Relaxed structures: RhSn2

The outermost plane of Sn on both faces of a (101) film of RhSn2 was replaced by Ga, Ge or Pb. The film has 15 atoms in its cell. They relaxed, at the in-plane lattice that an earlier step gave it.

A (101) film of RhSn2, about 11 Å thick, relaxed in PBEsol:
15
Lattice="5.342 -0.0001 0 -1.5062 5.1253 0 0 0 22.2363" pbc="T T F"
Sn 0.39 2.204 6.549
Rh -0.761 4.677 7.023
Sn 3.402 0.02 7.12
Sn 3.4 2.748 8.539
Rh 0.778 3.463 9.072
Sn 0.871 0.718 9.379
Sn 2.226 5.104 10.723
Rh 2.298 2.359 11.118
Sn -0.39 3.064 11.513
Sn 1.126 0.528 12.858
Rh 3.786 1.212 13.165
Sn 2.36 3.527 13.697
Sn -0.258 2.759 15.116
Rh 0.042 0.077 15.213
Sn 2.687 0.485 15.687

A (101) film of RhSn2, about 11 Å thick, with Ga for the outermost Sn, relaxed in PBEsol:
15
Lattice="5.342 -0.0001 0 -1.5062 5.1253 0 0 0 22.1396" pbc="T T F"
Ga 0.397 2.148 6.768
Sn 3.403 0.038 7.045
Rh -0.759 4.71 7.01
Sn 3.385 2.755 8.472
Rh 0.763 3.461 9.013
Sn 0.88 0.719 9.367
Sn 2.224 5.099 10.68
Rh 2.31 2.375 11.07
Sn -0.395 3.061 11.459
Sn 1.124 0.537 12.772
Rh 3.788 1.197 13.127
Sn 2.372 3.514 13.668
Rh 0.073 0.089 15.129
Sn -0.24 2.765 15.095
Ga 2.632 0.476 15.372

A (101) film of RhSn2, about 11 Å thick, with Ge for the outermost Sn, relaxed in PBEsol:
15
Lattice="5.342 -0.0001 0 -1.5062 5.1253 0 0 0 22.1396" pbc="T T F"
Ge 0.283 2.153 6.806
Sn 3.399 0.043 7.008
Rh -0.761 4.747 7.01
Sn 3.375 2.78 8.47
Rh 0.772 3.459 8.989
Sn 0.88 0.717 9.374
Sn 2.227 5.115 10.678
Rh 2.316 2.383 11.07
Sn -0.38 3.068 11.462
Sn 1.122 0.536 12.765
Rh 3.783 1.206 13.151
Sn 2.398 3.511 13.67
Rh 0.11 0.098 15.13
Sn -0.234 2.762 15.131
Ge 2.668 0.368 15.334

A (101) film of RhSn2, about 11 Å thick, with Pb for the outermost Sn, relaxed in PBEsol:
15
Lattice="5.342 -0.0001 0 -1.5062 5.1253 0 0 0 22.1396" pbc="T T F"
Pb 0.399 2.213 6.304
Rh -0.8 4.659 6.987
Sn 3.374 0.017 7.093
Sn 3.404 2.746 8.492
Rh 0.78 3.481 9.037
Sn 0.87 0.746 9.307
Sn 2.229 5.106 10.677
Rh 2.302 2.365 11.07
Sn -0.389 3.068 11.463
Sn 1.153 0.534 12.833
Rh 3.803 1.22 13.102
Sn 2.357 3.53 13.648
Sn -0.253 2.731 15.047
Rh 0.036 0.035 15.153
Pb 2.693 0.496 15.835
